Relaxed structures: CoNiGe2

Films of CoNiGe2 with (010) faces were cut to different thicknesses. Each has the bulk's composition, and bare surfaces. Indices refer to the conventional cell of the ordered crystal (Pmc21). The in-plane lattice was held at the bulk's, and all atoms relaxed.

CoNiGe2 (Pmc21), relaxed in PBE (GPAW):
{"group": "Pmc2_1", "cell": {"a": 3.424, "b": 5.943, "c": 5.306}, "sites": [["Co", "2b", 0.5, 0.4489, 0.4942], ["Ge", "2a", 0, 0.3395, 0.1937], ["Ge", "2b", 0.5, 0.173, 0.8087], ["Ni", "2a", 0, 0.0571, 0.5034]]}

The (010) surface of CoNiGe2 (Pmc21), 6.0 Å film, relaxed in PBE (GPAW):
8
Lattice="5.3059 0 0 0 3.4236 0 0 0 18.2721" pbc="T T F"
Ni 2.815 0 6.885
Ge 4.306 1.712 7.195
Ge 0.94 0 8.219
Co 2.55 1.712 8.816
Co 5.203 1.712 9.456
Ge 3.593 0 10.053
Ge 1.653 1.712 11.077
Ni 0.162 0 11.387

The (010) surface of CoNiGe2 (Pmc21), 11.9 Å film, relaxed in PBE (GPAW):
16
Lattice="5.3059 0 0 0 3.4236 0 0 0 24.2233" pbc="T T F"
Ni 2.848 0 6.868
Ge 4.343 1.712 7.193
Ge 1.006 0 8.256
Co 2.606 1.712 8.826
Co 5.221 1.712 9.454
Ge 3.626 0 10.114
Ge 1.598 1.712 11.087
Ni 5.281 0 11.77
Ni 2.628 0 12.453
Ge 4.251 1.712 13.136
Ge 0.973 0 14.11
Co 2.568 1.712 14.769
Co 5.259 1.712 15.397
Ge 3.659 0 15.967
Ge 1.69 1.712 17.031
Ni 0.195 0 17.355

The (010) surface of CoNiGe2 (Pmc21), 17.9 Å film, relaxed in PBE (GPAW):
24
Lattice="5.3059 0 0 0 3.4236 0 0 0 30.1745" pbc="T T F"
Ni 2.863 0 6.874
Ge 4.358 1.712 7.195
Ge 1.024 0 8.265
Co 2.622 1.712 8.832
Co 5.235 1.712 9.456
Ge 3.64 0 10.124
Ge 1.608 1.712 11.095
Ni 5.296 0 11.778
Ni 2.64 0 12.456
Ge 4.266 1.712 13.147
Ge 0.998 0 14.141
Co 2.592 1.712 14.776
Co 5.245 1.712 15.398
Ge 3.651 0 16.034
Ge 1.613 1.712 17.028
Ni 5.293 0 17.718
Ni 2.643 0 18.397
Ge 4.261 1.712 19.079
Ge 0.987 0 20.05
Co 2.582 1.712 20.719
Co 5.275 1.712 21.342
Ge 3.676 0 21.909
Ge 1.705 1.712 22.98
Ni 0.21 0 23.301
